Relaxed structures: YB2

The outermost plane of Y on both faces of a (11-20) film of YB2 was replaced by Sc, Lu or Hf. The film has 21 atoms in its cell. They relaxed, at the in-plane lattice that an earlier step gave it.

A (11-20) film of YB2, about 12 Å thick, relaxed in PBEsol (GPAW):
21
Lattice="3.8172 0 0 0 5.6676 0 0 0 22.8218" pbc="T T F"
Y 0 2.834 6.38
B 1.909 0.817 6.764
B 1.909 4.85 6.764
B 1.909 1.924 8.114
B 1.909 3.744 8.114
Y 0 0 8.187
B 1.909 0.939 9.806
Y 0 2.834 9.752
B 1.909 4.728 9.806
Y 0 0 11.411
B 1.909 1.904 11.411
B 1.909 3.763 11.411
B 1.909 0.939 13.016
B 1.909 4.728 13.016
Y 0 2.834 13.07
Y 0 0 14.634
B 1.909 1.924 14.708
B 1.909 3.744 14.708
B 1.909 0.817 16.058
B 1.909 4.85 16.058
Y 0 2.834 16.442

A (11-20) film of YB2, about 12 Å thick, with Sc for the outermost Y, relaxed in PBEsol (GPAW):
21
Lattice="3.8172 0 0 0 5.6676 0 0 0 23.0645" pbc="T T F"
Sc 0 2.834 6.708
B 1.909 0.82 6.888
B 1.909 4.847 6.888
B 1.909 1.926 8.224
B 1.909 3.741 8.224
Y 0 0 8.289
B 1.909 0.937 9.929
Y 0 2.834 9.882
B 1.909 4.731 9.929
Y 0 0 11.532
B 1.909 1.899 11.532
B 1.909 3.769 11.532
B 1.909 0.937 13.136
B 1.909 4.731 13.136
Y 0 2.834 13.183
Y 0 0 14.776
B 1.909 1.926 14.841
B 1.909 3.741 14.841
B 1.909 0.82 16.176
B 1.909 4.847 16.176
Sc 0 2.834 16.356

A (11-20) film of YB2, about 12 Å thick, with Lu for the outermost Y, relaxed in PBEsol (GPAW):
21
Lattice="3.8172 0 0 0 5.6676 0 0 0 23.0645" pbc="T T F"
Lu 0 2.834 6.578
B 1.909 0.823 6.873
B 1.909 4.845 6.873
B 1.909 1.921 8.239
B 1.909 3.747 8.239
Y 0 0 8.296
B 1.909 0.937 9.925
Y 0 2.834 9.881
B 1.909 4.73 9.925
Y 0 0 11.532
B 1.909 1.902 11.532
B 1.909 3.765 11.532
B 1.909 0.937 13.14
B 1.909 4.73 13.14
Y 0 2.834 13.183
Y 0 0 14.769
B 1.909 1.921 14.826
B 1.909 3.747 14.826
B 1.909 0.823 16.192
B 1.909 4.845 16.192
Lu 0 2.834 16.486

A (11-20) film of YB2, about 12 Å thick, with Hf for the outermost Y, relaxed in PBEsol (GPAW):
21
Lattice="3.8172 0 0 0 5.6676 0 0 0 23.0645" pbc="T T F"
B 1.909 0.849 6.832
Hf 0 2.834 6.764
B 1.909 4.819 6.832
Y 0 0 8.248
B 1.909 1.932 8.22
B 1.909 3.736 8.22
B 1.909 0.926 9.93
Y 0 2.834 9.897
B 1.909 4.742 9.93
Y 0 0 11.532
B 1.909 1.888 11.532
B 1.909 3.779 11.532
B 1.909 0.926 13.134
B 1.909 4.742 13.134
Y 0 2.834 13.167
Y 0 0 14.817
B 1.909 1.932 14.844
B 1.909 3.736 14.844
B 1.909 0.849 16.233
B 1.909 4.819 16.233
Hf 0 2.834 16.3
